Relaxed structures: Ga2AlN3

The Al and Ga atoms of Ga2AlN3 were arranged in different patterns on the sites that they share. All patterns used one cell of 12 atoms with 6 of these sites, and the atoms and the lattice relaxed.

Ga2AlN3 (C2221), relaxed in HSE06 (VASP):
{"group": "C222_1", "cell": {"a": 4.451, "b": 13.365, "c": 4.457}, "sites": [["Al", "4b", 0, 0.0823, 0.75], ["Ga", "4b", 0, 0.2497, 0.25], ["Ga", "4b", 0, 0.4174, 0.75], ["N", "4a", 0.2387, 0, 0.5], ["N", "8c", 0.2446, 0.1645, 0.993]]}

Ga2AlN3 (C2221), relaxed in PBEsol (VASP):
{"group": "C222_1", "cell": {"a": 4.453, "b": 13.371, "c": 4.459}, "sites": [["Al", "4b", 0, 0.0824, 0.75], ["Ga", "4b", 0, 0.2497, 0.25], ["Ga", "4b", 0, 0.4173, 0.75], ["N", "4a", 0.2392, 0, 0.5], ["N", "8c", 0.2449, 0.1647, 0.9935]]}

Ga2AlN3 (C222), relaxed in HSE06 (VASP):
{"group": "C222", "cell": {"a": 4.454, "b": 13.364, "c": 4.45}, "sites": [["Al", "4g", 0, 0.1674, 0], ["Ga", "2b", 0, 0.5, 0], ["Ga", "2d", 0, 0, 0.5], ["Ga", "4h", 0, 0.3323, 0.5], ["N", "4k", 0.25, 0.25, 0.2382], ["N", "8l", 0.2444, 0.0855, 0.7546]]}

Ga2AlN3 (C222), relaxed in PBEsol (VASP):
{"group": "C222", "cell": {"a": 4.459, "b": 13.374, "c": 4.452}, "sites": [["Al", "4g", 0, 0.1674, 0], ["Ga", "2b", 0, 0.5, 0], ["Ga", "2d", 0, 0, 0.5], ["Ga", "4h", 0, 0.3324, 0.5], ["N", "4k", 0.25, 0.25, 0.2388], ["N", "8l", 0.2447, 0.0853, 0.7545]]}

Ga2AlN3 (F222), relaxed in HSE06 (VASP):
{"group": "F222", "cell": {"a": 4.455, "b": 4.456, "c": 13.335}, "sites": [["Al", "4c", 0.25, 0.25, 0.25], ["Ga", "8h", 0.25, 0.25, 0.5852], ["N", "4b", 0, 0, 0.5], ["N", "8g", 0, 0, 0.1711]]}

Ga2AlN3 (started in F222), relaxed in PBEsol (VASP):
{"group": "I-4m2", "cell": {"a": 3.155, "c": 13.338}, "sites": [["Al", "2b", 0, 0, 0.5], ["Ga", "4e", 0, 0, 0.1649], ["N", "2c", 0, 0.5, 0.25], ["N", "4f", 0, 0.5, 0.5791]]}

Ga2AlN3 (F222), relaxed in r2SCAN (VASP):
{"group": "F222", "cell": {"a": 4.463, "b": 4.464, "c": 13.352}, "sites": [["Al", "4c", 0.25, 0.25, 0.25], ["Ga", "8h", 0.25, 0.25, 0.5854], ["N", "4b", 0, 0, 0.5], ["N", "8g", 0, 0, 0.1715]]}
